Crystal record: SnGa7 (R3)

This crystal was derived from GeSi7 (R3; itself made from Si by substitution) by replacing Ge by Sn, then replacing Si by Ga.

PBE: plane-wave DFT, gave the structure
r2SCAN: meta-GGA DFT, relaxed for itself

Computing times, on virtual CPUs of a shared Intel Xeon (Granite Rapids) server
Method | k-points | One run
PBE | 7×7×7 | 2.5 min on 1 CPU
r2SCAN | 7×7×7 | 3.9 min on 1 CPU
One run is the wall time to compute the 8-atom cell from scratch, at fixed geometry with those k-points, plus any analysis of its bands, orbitals and charges, which differs between methods.

An atom moved by 1.5 Å as the cell relaxed, so its bonds may not be those that it was built with. The cell's proportions changed by 27% as it relaxed. The density of states is a broadened average over interpolated bands, and can be 20% or more from the value at the Fermi level itself.

{"space_group": "R3 (No. 146, hexagonal axes)", "abc_angstrom": [9.091, 9.091, 6.876], "angles": [90, 90, 120], "sites": [["Ga", "9b", 0.3204, 0.088, 0.183], ["Ga", "9b", 0.5897, 0.0374, 0.0219], ["Ga", "3a", 0, 0, 0.9646], ["Sn", "3a", 0, 0, 0.4207]]}

At 0 K, PBE finds no imaginary vibration at the zone centre. In PBE it is unstable against its elements.

Property | Method and value
Formation energy (eV/atom) | PBE gives 0.035, r2SCAN gives 0.130
Volume per atom (Å³) | PBE gives 20.50, r2SCAN gives 19.56
Density of states at E_F (states/eV per atom) | PBE gives 0.44, r2SCAN gives 0.37
Highest phonon at Γ (cm⁻¹) | PBE gives 158

It has no band gap in PBE, and the states at the Fermi level are mainly Ga p and Ga s. The machine-learned potential PET-MAD-S 1.6 has no result, as it relaxes the crystal to another structure.